Computed properties of Nb2Mo4RuPt (Pmmm)

This crystal was modelled from Nb2Mo4IrPt (Pmmm; itself made from Mo3Pt by substitution) by replacing Ir by Ru.

We optimised the atoms and lattice with plane-wave r2SCAN in our DFT code, keeping the symmetry. We then ran the hybrid HSE06 (our DFT code) on the result. For comparison we relaxed it with PBEsol (our DFT code) and the machine-learned potential PET-OMat-S.

Computing times, on virtual CPUs of a shared AMD EPYC server
Method | k-points | One run
r2SCAN (our DFT code) | 7×7×7 | 70 s on 1 CPU
r2SCAN (GPAW) | 7×7×7 | not given
PBEsol (our DFT code) | 7×7×7 | 39 s on 1 CPU
rMS-RPBEl (VASP) | 7×7×7 | not given
HSE06 (our DFT code) | 6×6×6 | 53 s on 4 CPUs
PET-OMat-S | n/a | under 1 s on 1 CPU
One run is the wall time to compute the 8-atom cell from scratch, at fixed geometry with those k-points, plus any analysis of its bands, orbitals and charges, which differs between methods.

HSE06 tends to make a metal's bands too wide and its moments too large, so a GGA is often nearer to measurement. The density of states is a broadened average over interpolated bands, and can be 20% or more from the value at the Fermi level itself.

Property | Method and value
Formation energy (eV/atom) | r2SCAN gives −0.130, PBEsol gives −0.126, PET-OMat-S gives −0.122
Volume per atom (Å³) | r2SCAN gives 15.92, PBEsol gives 15.62, PET-OMat-S gives 16.15
Bulk modulus (GPa) | PBEsol gives 266, PET-OMat-S gives 235
Density of states at E_F (states/eV per atom) | r2SCAN gives 0.99, HSE06 gives 0.85, PBEsol gives 1.07
Shear modulus (GPa) | PBEsol gives 98, PET-OMat-S gives 84
Debye temperature from elasticity (K) | PBEsol gives 390, PET-OMat-S gives 364
Highest phonon at Γ (cm⁻¹) | PBEsol gives 332, PET-OMat-S gives 327

It has no band gap in r2SCAN. It has none in HSE06 either.

At 0 K, PBEsol finds an imaginary vibration in a supercell of 64 atoms, which may only come from too few k-points.

data_Nb2Mo4RuPt
_symmetry_space_group_name_H-M 'Pmmm'
_symmetry_Int_Tables_number 47
_cell_length_a 5.022
_cell_length_b 5.023
_cell_length_c 5.051
_cell_angle_alpha 90
_cell_angle_beta 90
_cell_angle_gamma 90
loop_
_atom_site_label
_atom_site_fract_x
_atom_site_fract_y
_atom_site_fract_z
Nb1 0 0.5 0.2523
Mo1 0.5 0.2551 0
Mo2 0.2553 0 0.5
Ru1 0.5 0.5 0.5
Pt1 0 0 0